Trigonal Sr2PNbTe6 from first principles

This crystal was built from Ba2SbNbSe6 (P-3m1; itself made from BaZrSe3 by substitution) by replacing Se by Te, then replacing Ba by Sr, then replacing Sb by P.

Structure relaxed by PBEsol in the program GPAW. Relaxed separately: the machine-learned potential MACE-MPA-0.

Computing times, on virtual CPUs of a shared server
Method | k-points | One run
PBEsol (GPAW) | 5×5×4 | 3.5 min on 2 CPUs
MACE-MPA-0 | n/a | under 1 s on 1 CPU
One run is the wall time to compute the 10-atom cell from scratch, at fixed geometry with those k-points, plus any analysis of its bands, orbitals and charges, which differs between methods.

A machine-learned potential finds that this structure, once disturbed, distorts and gains at least 154 meV per atom. The formation energy's elemental references include orthorhombic P.

Property | Method and value
Formation energy (eV/atom) | PBEsol gives −0.564, MACE-MPA-0 gives −0.609
Volume per atom (Å³) | PBEsol gives 29.59, MACE-MPA-0 gives 32.09

It has no band gap in PBEsol.

At 0 K, MACE-MPA-0 finds it unstable against strain.

The crystal is trigonal, P-3m1 (No. 164), with a = 7.359 Å, c = 6.308 Å. Its sites are Te 6i (0.1767, 0.3534, 0.261); Nb 1a (0, 0, 0); P 1b (0, 0, 1/2); Sr 2d (2/3, 1/3, 0.257). Nb has 2 P at 3.15 and 6 Te at 2.79 Å.